Relaxed structures: YRh2NiB

In YRh2NiB, one Ni atom in 6 was replaced by Mn, Cu or Ag. All runs used one cell of 30 atoms, in which the atoms and the lattice relaxed.

YRh2NiB (P2/m), relaxed in PBEsol:
{"group": "P2/m", "cell": {"a": 3.957, "b": 4.152, "c": 4.152, "beta": 90.04}, "sites": [["B", "1h", 0.5, 0.5, 0.5], ["Ni", "1f", 0, 0.5, 0.5], ["Rh", "1e", 0.5, 0.5, 0], ["Rh", "1g", 0.5, 0, 0.5], ["Y", "1a", 0, 0, 0]]}

YRh2NiB (P2/m), relaxed in HISS:
{"group": "P2/m", "cell": {"a": 3.966, "b": 4.145, "c": 4.143, "beta": 90.06}, "sites": [["B", "1h", 0.5, 0.5, 0.5], ["Ni", "1f", 0, 0.5, 0.5], ["Rh", "1e", 0.5, 0.5, 0], ["Rh", "1g", 0.5, 0, 0.5], ["Y", "1a", 0, 0, 0]]}

Mn substituting for Ni in YRh2NiB (P2/m), 1 in 6, spin-polarized, relaxed in PBEsol:
{"group": "C2/m", "cell": {"a": 11.497, "b": 8.313, "c": 8.965, "beta": 106.04}, "sites": [["B", "4i", 0.083, 0, 0.3334], ["B", "4i", 0.0844, 0.5, 0.3321], ["B", "4i", 0.25, 0.5, 0.9992], ["Mn", "2d", 0, 0.5, 0.5], ["Ni", "2c", 0, 0, 0.5], ["Ni", "4i", 0.1648, 0.5, 0.1636], ["Ni", "4i", 0.1662, 0, 0.1662], ["Rh", "4e", 0.25, 0.25, 0], ["Rh", "4i", 0.0823, 0, 0.8365], ["Rh", "4i", 0.0849, 0.5, 0.8311], ["Rh", "4i", 0.2483, 0.5, 0.505], ["Rh", "8j", 0.0813, 0.2495, 0.3353], ["Y", "4g", 0, 0.2514, 0], ["Y", "8j", 0.1704, 0.2438, 0.6697]]}

Mn substituting for Ni in YRh2NiB (P2/m), 1 in 6, spin-polarized, relaxed in HSE06:
{"group": "C2/m", "cell": {"a": 11.554, "b": 8.339, "c": 9.03, "beta": 106.37}, "sites": [["B", "4i", 0.0827, 0, 0.3336], ["B", "4i", 0.0857, 0.5, 0.3293], ["B", "4i", 0.2495, 0, 0.0022], ["Mn", "2d", 0, 0.5, 0.5], ["Ni", "2c", 0, 0, 0.5], ["Ni", "4i", 0.165, 0.5, 0.1618], ["Ni", "4i", 0.1656, 0, 0.1661], ["Rh", "4e", 0.25, 0.25, 0], ["Rh", "4i", 0.0821, 0, 0.8364], ["Rh", "4i", 0.0848, 0.5, 0.8319], ["Rh", "4i", 0.249, 0.5, 0.5046], ["Rh", "8j", 0.0816, 0.2491, 0.3349], ["Y", "4g", 0, 0.2511, 0], ["Y", "8j", 0.1716, 0.2422, 0.6711]]}

Mn substituting for Ni in YRh2NiB (P2/m), 1 in 6, spin-polarized, relaxed in HISS:
{"group": "C2/m", "cell": {"a": 11.522, "b": 8.317, "c": 9.006, "beta": 106.42}, "sites": [["B", "4i", 0.0827, 0, 0.3337], ["B", "4i", 0.0856, 0.5, 0.3289], ["B", "4i", 0.2494, 0, 0.0023], ["Mn", "2d", 0, 0.5, 0.5], ["Ni", "2c", 0, 0, 0.5], ["Ni", "4i", 0.1651, 0.5, 0.1618], ["Ni", "4i", 0.1655, 0, 0.1661], ["Rh", "4e", 0.25, 0.25, 0], ["Rh", "4i", 0.082, 0, 0.8364], ["Rh", "4i", 0.0847, 0.5, 0.8322], ["Rh", "4i", 0.2491, 0.5, 0.5043], ["Rh", "8j", 0.0816, 0.2491, 0.3349], ["Y", "4g", 0, 0.2511, 0], ["Y", "8j", 0.1719, 0.242, 0.6714]]}

Cu substituting for Ni in YRh2NiB (P2/m), 1 in 6, relaxed in PBEsol:
{"group": "C2/m", "cell": {"a": 11.495, "b": 8.31, "c": 8.971, "beta": 106.11}, "sites": [["B", "4i", 0.0829, 0, 0.3341], ["B", "4i", 0.0855, 0.5, 0.3288], ["B", "4i", 0.2488, 0, 0.0023], ["Cu", "2d", 0, 0.5, 0.5], ["Ni", "2c", 0, 0, 0.5], ["Ni", "4i", 0.1658, 0, 0.1675], ["Ni", "4i", 0.1663, 0.5, 0.1628], ["Rh", "4e", 0.25, 0.25, 0], ["Rh", "4i", 0.0828, 0, 0.8341], ["Rh", "4i", 0.0837, 0.5, 0.8317], ["Rh", "4i", 0.2489, 0.5, 0.5016], ["Rh", "8j", 0.0822, 0.2504, 0.3345], ["Y", "4g", 0, 0.2502, 0], ["Y", "8j", 0.1693, 0.2462, 0.6689]]}

Cu substituting for Ni in YRh2NiB (P2/m), 1 in 6, relaxed in HSE06:
{"group": "C2/m", "cell": {"a": 11.534, "b": 8.321, "c": 9.022, "beta": 106.38}, "sites": [["B", "4i", 0.0829, 0, 0.3343], ["B", "4i", 0.0862, 0.5, 0.3273], ["B", "4i", 0.2486, 0, 0.003], ["Cu", "2d", 0, 0.5, 0.5], ["Ni", "2c", 0, 0, 0.5], ["Ni", "4i", 0.1657, 0, 0.1676], ["Ni", "4i", 0.1663, 0.5, 0.162], ["Rh", "4e", 0.25, 0.25, 0], ["Rh", "4i", 0.0826, 0, 0.8345], ["Rh", "4i", 0.0836, 0.5, 0.8317], ["Rh", "4i", 0.2487, 0.5, 0.5017], ["Rh", "8j", 0.0822, 0.2504, 0.3347], ["Y", "4g", 0, 0.2501, 0], ["Y", "8j", 0.1697, 0.2457, 0.6693]]}

Cu substituting for Ni in YRh2NiB (P2/m), 1 in 6, relaxed in HISS:
{"group": "C2/m", "cell": {"a": 11.5, "b": 8.294, "c": 9.003, "beta": 106.47}, "sites": [["B", "4i", 0.0828, 0, 0.3343], ["B", "4i", 0.0864, 0.5, 0.3269], ["B", "4i", 0.2485, 0, 0.0032], ["Cu", "2d", 0, 0.5, 0.5], ["Ni", "2c", 0, 0, 0.5], ["Ni", "4i", 0.1657, 0, 0.1675], ["Ni", "4i", 0.1664, 0.5, 0.1618], ["Rh", "4e", 0.25, 0.25, 0], ["Rh", "4i", 0.0825, 0, 0.8346], ["Rh", "4i", 0.0836, 0.5, 0.8316], ["Rh", "4i", 0.2486, 0.5, 0.5018], ["Rh", "8j", 0.0821, 0.2505, 0.3348], ["Y", "4g", 0, 0.2502, 0], ["Y", "8j", 0.1698, 0.2455, 0.6694]]}

Ag substituting for Ni in YRh2NiB (P2/m), 1 in 6, relaxed in PBEsol:
{"group": "C2/m", "cell": {"a": 11.542, "b": 8.309, "c": 9.072, "beta": 106.66}, "sites": [["Ag", "2d", 0, 0.5, 0.5], ["B", "4i", 0.0817, 0, 0.3347], ["B", "4i", 0.092, 0.5, 0.3182], ["B", "4i", 0.2468, 0, 0.0077], ["Ni", "2c", 0, 0, 0.5], ["Ni", "4i", 0.1658, 0, 0.1707], ["Ni", "4i", 0.1677, 0.5, 0.1543], ["Rh", "4e", 0.25, 0.25, 0], ["Rh", "4i", 0.0826, 0.5, 0.8336], ["Rh", "4i", 0.083, 0, 0.8349], ["Rh", "4i", 0.2495, 0, 0.4991], ["Rh", "8j", 0.0832, 0.2497, 0.3326], ["Y", "4g", 0, 0.2492, 0], ["Y", "8j", 0.1706, 0.2437, 0.6708]]}

Ag substituting for Ni in YRh2NiB (P2/m), 1 in 6, relaxed in HSE06:
{"group": "C2/m", "cell": {"a": 11.577, "b": 8.318, "c": 9.125, "beta": 106.83}, "sites": [["Ag", "2d", 0, 0.5, 0.5], ["B", "4i", 0.0818, 0, 0.3346], ["B", "4i", 0.0923, 0.5, 0.3175], ["B", "4i", 0.247, 0, 0.0075], ["Ni", "2c", 0, 0, 0.5], ["Ni", "4i", 0.1661, 0, 0.1702], ["Ni", "4i", 0.1673, 0.5, 0.1545], ["Rh", "4e", 0.25, 0.25, 0], ["Rh", "4i", 0.0825, 0.5, 0.8336], ["Rh", "4i", 0.0829, 0, 0.8351], ["Rh", "4i", 0.2495, 0, 0.4994], ["Rh", "8j", 0.0832, 0.2496, 0.3325], ["Y", "4g", 0, 0.2491, 0], ["Y", "8j", 0.1709, 0.2432, 0.6712]]}

Ag substituting for Ni in YRh2NiB (P2/m), 1 in 6, relaxed in HISS:
{"group": "C2/m", "cell": {"a": 11.536, "b": 8.287, "c": 9.114, "beta": 106.84}, "sites": [["Ag", "2d", 0, 0.5, 0.5], ["B", "4i", 0.0818, 0, 0.3344], ["B", "4i", 0.0926, 0.5, 0.3174], ["B", "4i", 0.2471, 0, 0.0075], ["Ni", "2c", 0, 0, 0.5], ["Ni", "4i", 0.1663, 0, 0.17], ["Ni", "4i", 0.167, 0.5, 0.1543], ["Rh", "4e", 0.25, 0.25, 0], ["Rh", "4i", 0.0825, 0.5, 0.8334], ["Rh", "4i", 0.0828, 0, 0.8352], ["Rh", "4i", 0.2495, 0, 0.4992], ["Rh", "8j", 0.0832, 0.2496, 0.3324], ["Y", "4g", 0, 0.249, 0], ["Y", "8j", 0.1711, 0.2429, 0.6714]]}
